Ti5Zn2Al (I4/mmm)

The starting structure is a calculated one from the Alexandria database (agm005961526).

Structure relaxed by r2SCAN in our DFT code. Also run on that structure: the hybrid HSE06 (our DFT code). Relaxed separately: PBEsol (our DFT code) and the machine-learned potential PET-MAD-S 1.6.

Computing times, on virtual CPUs of a shared AMD EPYC server
Method | k-points | One run
r2SCAN (our DFT code) | 10×10×10 | 54 s on 2 CPUs
r2SCAN (VASP) | 10×10×10 | not given
PBEsol (our DFT code) | 10×10×10 | 63 s on 1 CPU
r2SCAN+D3(BJ) (our DFT code) | 10×10×10 | 63 s on 1 CPU
HSE06 (our DFT code) | 10×10×10 | 2 min on 16 CPUs
PET-MAD-S 1.6 | n/a | under 1 s on 1 CPU
One run is the wall time to compute the 8-atom cell from scratch, at fixed geometry with those k-points, plus any analysis of its bands, orbitals and charges, which differs between methods.

HSE06 tends to make a metal's bands too wide and its moments too large, so a GGA is often nearer to measurement. The density of states is a broadened average over interpolated bands, and can be 20% or more from the value at the Fermi level itself.

Property | r2SCAN | HSE06 | PBEsol | PET-MAD-S 1.6
Formation energy (eV/atom) | −0.261 | n/a | −0.252 | −0.270
Volume per atom (Å³) | 15.89 | n/a | 15.48 | 15.94
Bulk modulus (GPa) | n/a | n/a | 120 | 107
Density of states at E_F (states/eV per atom) | 0.98 | 0.70 | 1.03 | n/a
Shear modulus (GPa) | n/a | n/a | 59 | 54
Debye temperature from elasticity (K) | n/a | n/a | 443 | 427
Highest phonon at Γ (cm⁻¹) | n/a | n/a | 322 | 299

It has no band gap in r2SCAN, and the states at the Fermi level are mainly Ti d. It has none in HSE06 either.

At 0 K, PBEsol finds no imaginary vibration at the zone centre.

{"space_group": "I4/mmm (No. 139)", "abc_angstrom": [3.996, 3.996, 15.921], "angles": [90, 90, 90], "sites": [["Al", "2b", 0, 0, 0.5], ["Ti", "2a", 0, 0, 0], ["Ti", "8g", 0, 0.5, 0.1279], ["Zn", "4e", 0, 0, 0.2501]]}